Relaxed structures: PbGa2O4

Biaxial strain was applied to PbGa2O4 in the (001) plane. Positive strain is tensile. The atoms and the rest of the lattice relaxed, so that the only stress is the imposed one.

PbGa2O4 (Cc), relaxed in PBE (VASP):
{"group": "Cc", "cell": {"a": 5.342, "b": 9.53, "c": 8.725, "beta": 90.01}, "sites": [["Ga", "4a", 0.4624, 0.1731, 0.5586], ["Ga", "4a", 0.4624, 0.1721, 0.954], ["O", "4a", 0.3091, 0.3158, 0.0662], ["O", "4a", 0.3092, 0.3173, 0.4472], ["O", "4a", 0.3232, 0.0006, 0.5059], ["O", "4a", 0.3236, 0.1919, 0.7564], ["Pb", "4a", 0.001, 0.0308, 0.7557]]}

PbGa2O4 (Cc), relaxed in LDA (CP2K):
{"group": "Cc", "cell": {"a": 5.207, "b": 9.29, "c": 8.444, "beta": 90.0}, "sites": [["Ga", "4a", 0.0358, 0.3268, 0.9546], ["Ga", "4a", 0.0358, 0.3267, 0.558], ["O", "4a", 0.1834, 0.4999, 0.5062], ["O", "4a", 0.1856, 0.1799, 0.4439], ["O", "4a", 0.1856, 0.18, 0.0687], ["O", "4a", 0.1862, 0.3075, 0.7563], ["Pb", "4a", 0.4967, 0.4741, 0.7562]]}

PbGa2O4 (Cc), -1.5% biaxial strain in the (001) plane, relaxed in PBE (VASP):
{"group": "Cc", "cell": {"a": 5.262, "b": 9.387, "c": 8.813, "beta": 90.0}, "sites": [["Ga", "4a", 0.4619, 0.1732, 0.5598], ["Ga", "4a", 0.4619, 0.1728, 0.9528], ["O", "4a", 0.3127, 0.3185, 0.0658], ["O", "4a", 0.3128, 0.3192, 0.4471], ["O", "4a", 0.3165, 0.0002, 0.5062], ["O", "4a", 0.3249, 0.1921, 0.7563], ["Pb", "4a", 0.0001, 0.0264, 0.756]]}

PbGa2O4 (Cc), -1.5% biaxial strain in the (001) plane, relaxed in LDA (CP2K):
{"group": "Cc", "cell": {"a": 5.129, "b": 9.152, "c": 8.547, "beta": 90.0}, "sites": [["Ga", "4a", 0.4637, 0.1735, 0.9407], ["Ga", "4a", 0.4637, 0.1735, 0.5468], ["O", "4a", 0.3099, 0, 0.4937], ["O", "4a", 0.3155, 0.1923, 0.7437], ["O", "4a", 0.318, 0.3221, 0.4315], ["O", "4a", 0.318, 0.3221, 0.056], ["Pb", "4a", 0.0021, 0.0223, 0.7438]]}

PbGa2O4 (Cc), -0.75% biaxial strain in the (001) plane, relaxed in PBE (VASP):
{"group": "Cc", "cell": {"a": 5.302, "b": 9.458, "c": 8.767, "beta": 90.01}, "sites": [["Ga", "4a", 0.4622, 0.1732, 0.5592], ["Ga", "4a", 0.4622, 0.1724, 0.9534], ["O", "4a", 0.3109, 0.3172, 0.066], ["O", "4a", 0.311, 0.3183, 0.4472], ["O", "4a", 0.3198, 0.0004, 0.506], ["O", "4a", 0.3242, 0.192, 0.7563], ["Pb", "4a", 0.0007, 0.0285, 0.7558]]}

PbGa2O4 (Cc), -0.75% biaxial strain in the (001) plane, relaxed in LDA (CP2K):
{"group": "Cc", "cell": {"a": 5.168, "b": 9.222, "c": 8.494, "beta": 90.0}, "sites": [["Ga", "4a", 0.0361, 0.3266, 0.9539], ["Ga", "4a", 0.0361, 0.3266, 0.5586], ["O", "4a", 0.1838, 0.1788, 0.0685], ["O", "4a", 0.1838, 0.1789, 0.444], ["O", "4a", 0.1852, 0.3077, 0.7563], ["O", "4a", 0.187, 0.5, 0.0064], ["Pb", "4a", 0.4972, 0.476, 0.7562]]}

PbGa2O4 (Cc), +0.75% biaxial strain in the (001) plane, relaxed in PBE (VASP):
{"group": "Cc", "cell": {"a": 5.382, "b": 9.601, "c": 8.685, "beta": 90.0}, "sites": [["Ga", "4a", 0.4626, 0.1728, 0.5581], ["Ga", "4a", 0.4626, 0.172, 0.9545], ["O", "4a", 0.3073, 0.3147, 0.0662], ["O", "4a", 0.3074, 0.3158, 0.4469], ["O", "4a", 0.323, 0.1918, 0.7564], ["O", "4a", 0.3268, 0.0005, 0.506], ["Pb", "4a", 0.0012, 0.0332, 0.7558]]}

PbGa2O4 (Cc), +0.75% biaxial strain in the (001) plane, relaxed in LDA (CP2K):
{"group": "Cc", "cell": {"a": 5.246, "b": 9.361, "c": 8.397, "beta": 90.0}, "sites": [["Ga", "4a", 0.4644, 0.1731, 0.9552], ["Ga", "4a", 0.4644, 0.1731, 0.5573], ["O", "4a", 0.3125, 0.3189, 0.0688], ["O", "4a", 0.3126, 0.319, 0.4438], ["O", "4a", 0.3132, 0.1925, 0.7563], ["O", "4a", 0.32, 0, 0.5062], ["Pb", "4a", 0.0037, 0.028, 0.7563]]}

PbGa2O4 (Cc), +1.5% biaxial strain in the (001) plane, relaxed in PBE (VASP):
{"group": "Cc", "cell": {"a": 5.423, "b": 9.673, "c": 8.649, "beta": 90.0}, "sites": [["Ga", "4a", 0.4628, 0.1725, 0.5576], ["Ga", "4a", 0.4628, 0.1719, 0.955], ["O", "4a", 0.3055, 0.3134, 0.0663], ["O", "4a", 0.3056, 0.3144, 0.4467], ["O", "4a", 0.3226, 0.1917, 0.7563], ["O", "4a", 0.3304, 0.0004, 0.506], ["Pb", "4a", 0.0012, 0.0357, 0.7559]]}

PbGa2O4 (Cc), +1.5% biaxial strain in the (001) plane, relaxed in LDA (CP2K):
{"group": "Cc", "cell": {"a": 5.285, "b": 9.431, "c": 8.354, "beta": 90.0}, "sites": [["Ga", "4a", 0.4646, 0.173, 0.5567], ["Ga", "4a", 0.4646, 0.1727, 0.9559], ["O", "4a", 0.3108, 0.3175, 0.069], ["O", "4a", 0.3108, 0.3179, 0.4437], ["O", "4a", 0.3127, 0.1924, 0.7563], ["O", "4a", 0.3234, 0.0002, 0.5061], ["Pb", "4a", 0.0039, 0.0302, 0.7561]]}

PbGa2O4 (Cc), +1.5% biaxial strain in the (001) plane, other dimensions held, relaxed in PBE (VASP):
{"group": "Cc", "cell": {"a": 5.423, "b": 9.673, "c": 8.725, "beta": 90.01}, "sites": [["Ga", "4a", 0.4624, 0.1723, 0.558], ["Ga", "4a", 0.4624, 0.1717, 0.9545], ["O", "4a", 0.3054, 0.3129, 0.0658], ["O", "4a", 0.3054, 0.3139, 0.4472], ["O", "4a", 0.3248, 0.1909, 0.7563], ["O", "4a", 0.3302, 0.0004, 0.506], ["Pb", "4a", 0.0001, 0.0374, 0.7559]]}

PbGa2O4 (Cc), +1.5% biaxial strain in the (001) plane, other dimensions held, relaxed in LDA (CP2K):
{"group": "Cc", "cell": {"a": 5.285, "b": 9.431, "c": 8.445, "beta": 90.0}, "sites": [["Ga", "4a", 0.4641, 0.1727, 0.9427], ["Ga", "4a", 0.4642, 0.1725, 0.5448], ["O", "4a", 0.3106, 0.3167, 0.4314], ["O", "4a", 0.3106, 0.3171, 0.0558], ["O", "4a", 0.3156, 0.1915, 0.7437], ["O", "4a", 0.3229, 0.0001, 0.9938], ["Pb", "4a", 0.0028, 0.0321, 0.7439]]}
